Relaxed structures: Ba2LaO3

Films of Ba2LaO3 were cut with (001) or (010) faces. Each has the bulk's composition, and bare surfaces. Indices refer to the conventional cell of the ordered crystal (Immm). The in-plane lattice was held at the bulk's, and all atoms relaxed.

Ba2LaO3 (Immm), relaxed in PBEsol (Quantum ESPRESSO):
{"group": "Immm", "cell": {"a": 3.744, "b": 5.328, "c": 11.508}, "sites": [["Ba", "4i", 0, 0, 0.1687], ["La", "2c", 0, 0, 0.5], ["O", "2b", 0, 0.5, 0.5], ["O", "4j", 0, 0.5, 0.1391]]}

The (001) surface of Ba2LaO3 (Immm), 11.5 Å film, relaxed in r2SCAN (VASP):
12
Lattice="3.7684 0 0 0 5.367 0 0 0 22.5957" pbc="T T F"
Ba 1.884 2.684 6.373
O 1.884 0 7.018
O 0 2.684 8.185
La 0 0 8.403
O 1.884 0 10.113
Ba 1.884 2.684 10.348
Ba 0 0 12.248
O 0 2.684 12.483
La 1.884 2.684 14.193
O 1.884 0 14.411
O 0 2.684 15.577
Ba 0 0 16.223

The (001) surface of Ba2LaO3 (Immm), 11.5 Å film, relaxed in PBEsol (Quantum ESPRESSO):
12
Lattice="3.7433 0 0 0 5.3276 0 0 0 22.5957" pbc="T T F"
Ba 1.872 2.664 6.423
O 1.872 0 7.031
O 0 2.664 8.218
La 0 0 8.428
O 1.872 0 10.102
Ba 1.872 2.664 10.364
Ba 0 0 12.232
O 0 2.664 12.493
La 1.872 2.664 14.168
O 1.872 0 14.377
O 0 2.664 15.564
Ba 0 0 16.173

The (010) surface of Ba2LaO3 (Immm), 10.6 Å film, relaxed in r2SCAN (VASP):
24
Lattice="3.7684 0 0 0 11.585 0 0 0 20.9741" pbc="T T F"
Ba 1.884 3.857 6.323
Ba 1.884 7.728 6.323
La 1.884 0 6.616
O 0 1.617 6.565
O 0 9.969 6.565
O 0 5.793 6.749
O 1.884 0 8.995
O 1.884 4.137 8.996
O 1.884 7.448 8.996
La 0 5.793 9.069
Ba 0 1.988 9.171
Ba 0 9.597 9.171
Ba 1.884 3.804 11.803
Ba 1.884 7.781 11.803
La 1.884 0 11.905
O 0 1.655 11.978
O 0 5.793 11.979
O 0 9.93 11.978
O 1.884 0 14.225
O 1.884 4.176 14.409
La 0 5.793 14.359
O 1.884 7.409 14.409
Ba 0 1.935 14.652
Ba 0 9.65 14.652

The (010) surface of Ba2LaO3 (Immm), 10.6 Å film, relaxed in PBEsol (Quantum ESPRESSO):
24
Lattice="3.7433 0.0001 0 0.0003 11.5078 0 0 0 20.9741" pbc="T T F"
Ba 1.872 3.825 6.39
Ba 1.872 7.683 6.39
O 0 1.6 6.58
O 0 9.908 6.58
La 1.872 0 6.661
O 0 5.754 6.763
O 1.872 0 9.027
O 1.872 4.115 9.01
O 1.872 7.393 9.01
La 0 5.754 9.092
Ba 0 1.975 9.186
Ba 0 9.533 9.186
Ba 1.872 3.779 11.788
Ba 1.872 7.729 11.788
La 1.872 0 11.882
O 0 5.754 11.947
O 0 1.639 11.964
O 0 9.868 11.964
O 1.872 0 14.211
La 0 5.754 14.313
O 1.872 4.154 14.395
O 1.872 7.354 14.395
Ba 0 1.929 14.584
Ba 0 9.579 14.584
